Relaxed structures: Cd2SSe

Films of Cd2SSe with (110) faces were cut to different thicknesses. Each has the bulk's composition, and bare surfaces. Indices refer to the conventional cell of the ordered crystal (P4/mmm). On the cubic axes of the simpler crystal in which S and Se aren't told apart, (110) is of the type {100}. The in-plane lattice was held at the bulk's, and all atoms relaxed.

Cd2SSe (P4/mmm), relaxed in PBEsol:
{"group": "P4/mmm", "cell": {"a": 3.9, "c": 5.519}, "sites": [["Cd", "1a", 0, 0, 0], ["Cd", "1d", 0.5, 0.5, 0.5], ["S", "1b", 0, 0, 0.5], ["Se", "1c", 0.5, 0.5, 0]]}

The (110) surface of Cd2SSe (P4/mmm), 5.5 Å film, relaxed in PBEsol:
8
Lattice="5.5191 0 0 0 5.5159 0 0 0 15.7541" pbc="T T F"
Se 0 0 6.255
S 2.76 2.758 6.466
Cd 2.76 0 6.721
Cd 0 2.758 6.768
Cd 0 0 8.986
Cd 2.76 2.758 9.033
S 2.76 0 9.288
Se 0 2.758 9.499

The (110) surface of Cd2SSe (P4/mmm), 8.3 Å film, relaxed in PBEsol:
12
Lattice="5.5191 0 0 0 5.5159 0 0 0 18.5083" pbc="T T F"
Se 0 0 6.357
Cd 0 2.758 6.537
S 2.76 2.758 6.557
Cd 2.76 0 6.668
Cd 0 0 9.254
S 2.76 0 9.254
Se 0 2.758 9.254
Cd 2.76 2.758 9.254
Cd 2.76 0 11.84
Cd 0 2.758 11.971
S 2.76 2.758 11.951
Se 0 0 12.151

The (110) surface of Cd2SSe (P4/mmm), 11.0 Å film, relaxed in PBEsol:
16
Lattice="5.5191 0 0 0 5.5159 0 0 0 21.2624" pbc="T T F"
Se 0 0 6.261
Cd 0 2.758 6.61
S 2.76 2.758 6.553
Cd 2.76 0 6.717
Cd 0 0 9.061
Cd 2.76 2.758 9.198
S 2.76 0 9.305
Se 0 2.758 9.331
Se 0 0 11.931
S 2.76 2.758 11.958
Cd 2.76 0 12.064
Cd 0 2.758 12.201
Cd 2.76 2.758 14.546
Cd 0 0 14.653
S 2.76 0 14.709
Se 0 2.758 15.001
